Relaxed structures: TiVPd2Si4

In TiVPd2Si4, every Ti atom was replaced by Hf or Ta. Each began in the structure of TiVPd2Si4, and the atoms and the lattice relaxed within its symmetry.

TiVPd2Si4 (P4/mmm), relaxed in r2SCAN (our DFT code):
{"group": "P4/mmm", "cell": {"a": 4.072, "c": 6.568}, "sites": [["Pd", "1a", 0, 0, 0], ["Pd", "1b", 0, 0, 0.5], ["Si", "4i", 0, 0.5, 0.2644], ["Ti", "1c", 0.5, 0.5, 0], ["V", "1d", 0.5, 0.5, 0.5]]}

TiVPd2Si4 (P4/mmm), relaxed in LDA (GPAW):
{"group": "P4/mmm", "cell": {"a": 4.022, "c": 6.531}, "sites": [["Pd", "1a", 0, 0, 0], ["Pd", "1b", 0, 0, 0.5], ["Si", "4i", 0, 0.5, 0.2612], ["Ti", "1c", 0.5, 0.5, 0], ["V", "1d", 0.5, 0.5, 0.5]]}

TiVPd2Si4 (P4/mmm), relaxed in N12 (VASP):
{"group": "P4/mmm", "cell": {"a": 4.103, "c": 6.427}, "sites": [["Pd", "1a", 0, 0, 0], ["Pd", "1b", 0, 0, 0.5], ["Si", "4i", 0, 0.5, 0.2623], ["Ti", "1c", 0.5, 0.5, 0], ["V", "1d", 0.5, 0.5, 0.5]]}

TiVPd2Si4 (P4/mmm), relaxed in LAK (VASP):
{"group": "P4/mmm", "cell": {"a": 4.151, "c": 6.518}, "sites": [["Pd", "1a", 0, 0, 0], ["Pd", "1b", 0, 0, 0.5], ["Si", "4i", 0, 0.5, 0.2676], ["Ti", "1c", 0.5, 0.5, 0], ["V", "1d", 0.5, 0.5, 0.5]]}

TiVPd2Si4 (P4/mmm), relaxed in HSE06 (our DFT code):
{"group": "P4/mmm", "cell": {"a": 4.094, "c": 6.468}, "sites": [["Pd", "1a", 0, 0, 0], ["Pd", "1b", 0, 0, 0.5], ["Si", "4i", 0, 0.5, 0.2678], ["Ti", "1c", 0.5, 0.5, 0], ["V", "1d", 0.5, 0.5, 0.5]]}

HfVPd2Si4 (P4/mmm), unstable to distortion according to a learned potential, relaxed in PBEsol (our DFT code):
{"group": "P4/mmm", "cell": {"a": 4.146, "c": 6.561}, "sites": [["Hf", "1c", 0.5, 0.5, 0], ["Pd", "1a", 0, 0, 0], ["Pd", "1b", 0, 0, 0.5], ["Si", "4i", 0, 0.5, 0.2752], ["V", "1d", 0.5, 0.5, 0.5]]}

HfVPd2Si4 (P4/mmm), unstable to distortion according to a learned potential, relaxed in LDA (GPAW):
{"group": "P4/mmm", "cell": {"a": 4.087, "c": 6.633}, "sites": [["Hf", "1c", 0.5, 0.5, 0], ["Pd", "1a", 0, 0, 0], ["Pd", "1b", 0, 0, 0.5], ["Si", "4i", 0, 0.5, 0.2737], ["V", "1d", 0.5, 0.5, 0.5]]}

HfVPd2Si4 (P4/mmm), unstable to distortion according to a learned potential, relaxed in N12 (VASP):
{"group": "P4/mmm", "cell": {"a": 4.156, "c": 6.551}, "sites": [["Hf", "1c", 0.5, 0.5, 0], ["Pd", "1a", 0, 0, 0], ["Pd", "1b", 0, 0, 0.5], ["Si", "4i", 0, 0.5, 0.274], ["V", "1d", 0.5, 0.5, 0.5]]}

HfVPd2Si4 (P4/mmm), unstable to distortion according to a learned potential, relaxed in HSE06 (our DFT code):
{"group": "P4/mmm", "cell": {"a": 4.161, "c": 6.606}, "sites": [["Hf", "1c", 0.5, 0.5, 0], ["Pd", "1a", 0, 0, 0], ["Pd", "1b", 0, 0, 0.5], ["Si", "4i", 0, 0.5, 0.2797], ["V", "1d", 0.5, 0.5, 0.5]]}

TaVPd2Si4 (P4/mmm), unstable to distortion according to a learned potential, relaxed in PBEsol (our DFT code):
{"group": "P4/mmm", "cell": {"a": 4.161, "c": 6.314}, "sites": [["Pd", "1a", 0, 0, 0], ["Pd", "1b", 0, 0, 0.5], ["Si", "4i", 0, 0.5, 0.2665], ["Ta", "1c", 0.5, 0.5, 0], ["V", "1d", 0.5, 0.5, 0.5]]}

TaVPd2Si4 (P4/mmm), unstable to distortion according to a learned potential, relaxed in LDA (GPAW):
{"group": "P4/mmm", "cell": {"a": 4.126, "c": 6.317}, "sites": [["Pd", "1a", 0, 0, 0], ["Pd", "1b", 0, 0, 0.5], ["Si", "4i", 0, 0.5, 0.2657], ["Ta", "1c", 0.5, 0.5, 0], ["V", "1d", 0.5, 0.5, 0.5]]}

TaVPd2Si4 (P4/mmm), unstable to distortion according to a learned potential, relaxed in N12 (VASP):
{"group": "P4/mmm", "cell": {"a": 4.176, "c": 6.322}, "sites": [["Pd", "1a", 0, 0, 0], ["Pd", "1b", 0, 0, 0.5], ["Si", "4i", 0, 0.5, 0.2658], ["Ta", "1c", 0.5, 0.5, 0], ["V", "1d", 0.5, 0.5, 0.5]]}

TaVPd2Si4 (P4/mmm), unstable to distortion according to a learned potential, relaxed in LAK (VASP):
{"group": "P4/mmm", "cell": {"a": 4.181, "c": 6.505}, "sites": [["Pd", "1a", 0, 0, 0], ["Pd", "1b", 0, 0, 0.5], ["Si", "4i", 0, 0.5, 0.2709], ["Ta", "1c", 0.5, 0.5, 0], ["V", "1d", 0.5, 0.5, 0.5]]}

TaVPd2Si4 (P4/mmm), unstable to distortion according to a learned potential, relaxed in HSE06 (our DFT code):
{"group": "P4/mmm", "cell": {"a": 4.107, "c": 6.513}, "sites": [["Pd", "1a", 0, 0, 0], ["Pd", "1b", 0, 0, 0.5], ["Si", "4i", 0, 0.5, 0.2726], ["Ta", "1c", 0.5, 0.5, 0], ["V", "1d", 0.5, 0.5, 0.5]]}
